Relaxed structures: BiInO3

In BiInO3, a fraction x of the Bi atoms was replaced by Sb. Every composition used one cell of 10 atoms with 2 of these sites, and the atoms and the lattice relaxed.

BiInO3 (R3c), relaxed in r2SCAN (VASP):
{"group": "R3c", "cell": {"a": 5.864, "c": 14.613}, "sites": [["Bi", "6a", 0, 0, 0.0003], ["In", "6a", 0, 0, 0.2828], ["O", "18b", 0.0343, 0.4235, 0.057]]}

BiSbIn2O6 (R3), relaxed in PBEsol (VASP):
{"group": "R3", "cell": {"a": 5.85, "c": 14.608}, "sites": [["Bi", "3a", 0, 0, 0.5017], ["In", "3a", 0, 0, 0.221], ["In", "3a", 0, 0, 0.7161], ["O", "9b", 0.0932, 0.3695, 0.2756], ["O", "9b", 0.1002, 0.7239, 0.7726], ["Sb", "3a", 0, 0, 0.0088]]}

BiSbIn2O6 (R3), relaxed in HSE06 (VASP):
{"group": "R3", "cell": {"a": 5.914, "c": 15.116}, "sites": [["Bi", "3a", 0, 0, 0.4903], ["In", "3a", 0, 0, 0.2868], ["In", "3a", 0, 0, 0.7808], ["O", "9b", 0.035, 0.4581, 0.0605], ["O", "9b", 0.039, 0.5784, 0.5622], ["Sb", "3a", 0, 0, 0.982]]}

SbInO3 (R3c), relaxed in r2SCAN (VASP):
{"group": "R3c", "cell": {"a": 5.965, "c": 15.378}, "sites": [["In", "6a", 0, 0, 0.2153], ["O", "18b", 0.173, 0.3711, 0.2703], ["Sb", "6a", 0, 0, 0.0198]]}
